Relaxed structures: TiS2

One point defect at a time was put into strained TiS2: S vacancy; Ti vacancy; Ti interstitial. The perfect cell has 27 atoms. Its lattice was held, and the atoms relaxed.

TiS2 (P-3m1), under +3% of biaxial strain in the (0001) plane, relaxed in PBE+D3(BJ) (VASP):
{"group": "P-3m1", "cell": {"a": 3.458, "c": 5.448}, "sites": [["S", "2d", "1/3", "2/3", 0.7453], ["Ti", "1a", 0, 0, 0]]}

A neutral S vacancy in TiS2 (P-3m1), under +3% of biaxial strain in the (0001) plane, 27-atom cell, relaxed in PBE+D3(BJ) (VASP):
{"group": "R3m", "cell": {"a": 10.373, "c": 16.343}, "sites": [["S", "3a", 0, 0, 0.5292], ["S", "3a", 0, 0, 0.8661], ["S", "9b", 0.1048, 0.2096, 0.6888], ["S", "9b", 0.1066, 0.2132, 0.0331], ["S", "9b", 0.1111, 0.2221, 0.3595], ["S", "18c", 0.0049, 0.3357, 0.863], ["Ti", "9b", 0.206, 0.4119, 0.7691], ["Ti", "9b", 0.2208, 0.1104, 0.4435], ["Ti", "9b", 0.2215, 0.4431, 0.4496]]}

A neutral Ti vacancy in TiS2 (P-3m1), under +3% of biaxial strain in the (0001) plane, 27-atom cell, relaxed in PBE+D3(BJ) (VASP):
{"group": "R-3m", "cell": {"a": 10.373, "c": 16.343}, "sites": [["S", "18h", 0.1061, 0.553, 0.7463], ["S", "18h", 0.1097, 0.2194, 0.7519], ["S", "18h", 0.1106, 0.2212, 0.4197], ["Ti", "6c", 0, 0, 0.3348], ["Ti", "18f", 0, 0.331, 0]]}

A neutral Ti interstitial in TiS2 (P-3m1), under +3% of biaxial strain in the (0001) plane, 27-atom cell, relaxed in PBE+D3(BJ) (VASP):
{"group": "R-3m", "cell": {"a": 10.373, "c": 16.343}, "sites": [["S", "18h", 0.1068, 0.5534, 0.9195], ["S", "18h", 0.1095, 0.5547, 0.5839], ["S", "18h", 0.1104, 0.2208, 0.5875], ["Ti", "3a", 0, 0, 0], ["Ti", "3b", 0, 0, 0.5], ["Ti", "6c", 0, 0, 0.1741], ["Ti", "18g", 0, 0.3226, 0.5]]}
